Crystal record: Cd3Hg2SeTe4 (R3m)

This crystal was built from Cd3Zn2SeTe4 (R3m; itself made from CdTe by substitution) by replacing Zn by Hg.

The geometry is from r2SCAN (our DFT code, 500 eV cutoff) under symmetry constraints. Single-point runs followed with the hybrid HSE06 (VASP).

Computing times, on virtual CPUs of a shared AMD EPYC server
Method | k-points | One run
r2SCAN (our DFT code) | 6×6×6 | 3.5 min on 1 CPU
TASK (VASP) | 6×6×6 | not given
HISS (our DFT code) | 4×4×4 | 91 s on 6 CPUs
HSE06 (VASP) | 4×4×4 | not given
One run is the wall time to compute the 10-atom cell from scratch, at fixed geometry with those k-points, plus any analysis of its bands, orbitals and charges, which differs between methods.

Spin-orbit coupling is left out of the properties listed below, though the crystal holds Hg and Te. For the thermal conductivity, force constants were fitted to randomly displaced supercells, with k-meshes of their own, for the phonons' Boltzmann equation with three-phonon, four-phonon and isotope scattering. The crystal is perfect, ordered and at its 0 K volume, and conduction and scattering by electrons are left out. With r2SCAN or PBEsol, half of about 90 measured crystals came within a fifth and nine in ten within a factor of 2, not counting the softest and most anharmonic, for which no value is given. Heat that tunnels between modes is added, by Wigner's formula. Where a gap was too narrow for Born charges, long-range dipole forces are left out, which in tests changed a value by up to about 10%. A random alloy can conduct several times less than an ordered one, and tens of times less if its masses differ widely. A learned potential lacks long-range dipole forces, and is typically 10 to 25% from DFT.

Trigonal, R3m (No. 160, hexagonal axes), with a = 4.588 Å, c = 55.990 Å
Hg 3a (0, 0, 0.4017), 3a (0, 0, 0.5985)
Se 3a (0, 0, 0.8506)
Cd 3a (0, 0, 0.9999), 3a (0, 0, 0.8031), 3a (0, 0, 0.1967)
Te 3a (0, 0, 0.0506), 3a (0, 0, 0.4524), 3a (0, 0, 0.2475), 3a (0, 0, 0.6492)

At 0 K, r2SCAN finds no imaginary vibration at the zone centre.

Property | r2SCAN | HSE06
Band gap (eV) | 0.13 | 0.52
Formation energy (eV/atom) | −0.443 | n/a
Volume per atom (Å³) | 34.02 | n/a
Mean lattice thermal conductivity at 300 K (W/(m K)) | 1.33 | n/a

The r2SCAN gap is so narrow that the bands may be crossed or inverted. Local-orbital LDA in the program SIESTA disagrees on the formation energy, giving −0.210 eV/atom. The hybrid HISS in our DFT code disagrees on the band gap, giving 0.81 eV. mBJ in the program VASP has no result, as it failed a test of convergence.